Relaxed structures: HfZr2TiO8

In HfZr2TiO8, every Hf atom was replaced by Si or Ge. Each began in the structure of HfZr2TiO8, and the atoms and the lattice relaxed within its symmetry.

HfZr2TiO8 (Cmm2), relaxed in HSE06:
{"group": "Cmm2", "cell": {"a": 6.752, "b": 6.765, "c": 6.342}, "sites": [["Hf", "2a", 0, 0, 0.2449], ["O", "4d", 0.1934, 0, 0.4989], ["O", "4d", 0.2049, 0, 0.001], ["O", "4e", 0, 0.31, 0.2362], ["O", "4e", 0, 0.3109, 0.764], ["Ti", "2b", 0, 0.5, 0.0001], ["Zr", "2a", 0, 0, 0.7553], ["Zr", "2b", 0, 0.5, 0.4995]]}

SiZr2TiO8 (Cmm2), relaxed in HSE06:
{"group": "Cmm2", "cell": {"a": 6.49, "b": 6.544, "c": 6.097}, "sites": [["O", "4d", 0.1816, 0, 0.4642], ["O", "4d", 0.1907, 0, 0.0314], ["O", "4e", 0, 0.2888, 0.2351], ["O", "4e", 0, 0.3121, 0.765], ["Si", "2a", 0, 0, 0.2445], ["Ti", "2b", 0, 0.5, 0.0152], ["Zr", "2a", 0, 0, 0.7572], ["Zr", "2b", 0, 0.5, 0.4916]]}

SiZr2TiO8 (Cmm2), relaxed in r2SCAN:
{"group": "Cmm2", "cell": {"a": 6.501, "b": 6.562, "c": 6.118}, "sites": [["O", "4d", 0.1818, 0, 0.4635], ["O", "4d", 0.1909, 0, 0.0318], ["O", "4e", 0, 0.2873, 0.2354], ["O", "4e", 0, 0.3118, 0.765], ["Si", "2a", 0, 0, 0.2445], ["Ti", "2b", 0, 0.5, 0.0154], ["Zr", "2a", 0, 0, 0.7569], ["Zr", "2b", 0, 0.5, 0.4918]]}

GeZr2TiO8 (Cmm2), relaxed in HSE06:
{"group": "Cmm2", "cell": {"a": 6.603, "b": 6.61, "c": 6.178}, "sites": [["Ge", "2a", 0, 0, 0.2442], ["O", "4d", 0.1859, 0, 0.4768], ["O", "4d", 0.1969, 0, 0.0198], ["O", "4e", 0, 0.2968, 0.2355], ["O", "4e", 0, 0.3117, 0.7647], ["Ti", "2b", 0, 0.5, 0.0106], ["Zr", "2a", 0, 0, 0.757], ["Zr", "2b", 0, 0.5, 0.4946]]}

GeZr2TiO8 (Cmm2), relaxed in PBEsol:
{"group": "Cmm2", "cell": {"a": 6.612, "b": 6.622, "c": 6.18}, "sites": [["Ge", "2a", 0, 0, 0.2439], ["O", "4d", 0.1868, 0, 0.4773], ["O", "4d", 0.1978, 0, 0.0185], ["O", "4e", 0, 0.2967, 0.236], ["O", "4e", 0, 0.3111, 0.7647], ["Ti", "2b", 0, 0.5, 0.0106], ["Zr", "2a", 0, 0, 0.7563], ["Zr", "2b", 0, 0.5, 0.496]]}

GeZr2TiO8 (Cmm2), held on the lattice of HfZr2TiO8, relaxed in HSE06:
{"group": "Cmm2", "cell": {"a": 6.752, "b": 6.765, "c": 6.342}, "sites": [["Ge", "2a", 0, 0, 0.2444], ["O", "4d", 0.1846, 0, 0.4749], ["O", "4d", 0.1923, 0, 0.0201], ["O", "4e", 0, 0.3035, 0.2329], ["O", "4e", 0, 0.3117, 0.7614], ["Ti", "2b", 0, 0.5, 0.0187], ["Zr", "2a", 0, 0, 0.7583], ["Zr", "2b", 0, 0.5, 0.4999]]}

GeZr2TiO8 (Cmm2), held on the lattice of HfZr2TiO8, relaxed in PBEsol:
{"group": "Cmm2", "cell": {"a": 6.754, "b": 6.761, "c": 6.326}, "sites": [["Ge", "2a", 0, 0, 0.2443], ["O", "4d", 0.1858, 0, 0.4765], ["O", "4d", 0.194, 0, 0.0182], ["O", "4e", 0, 0.3022, 0.2339], ["O", "4e", 0, 0.3114, 0.7622], ["Ti", "2b", 0, 0.5, 0.0163], ["Zr", "2a", 0, 0, 0.7576], ["Zr", "2b", 0, 0.5, 0.5002]]}

GeZr2TiO8 (Cmm2), held on the lattice of HfZr2TiO8, relaxed in r2SCAN:
{"group": "Cmm2", "cell": {"a": 6.768, "b": 6.779, "c": 6.356}, "sites": [["Ge", "2a", 0, 0, 0.2445], ["O", "4d", 0.185, 0, 0.4748], ["O", "4d", 0.1929, 0, 0.0201], ["O", "4e", 0, 0.3016, 0.2335], ["O", "4e", 0, 0.3115, 0.7619], ["Ti", "2b", 0, 0.5, 0.0174], ["Zr", "2a", 0, 0, 0.7582], ["Zr", "2b", 0, 0.5, 0.4994]]}
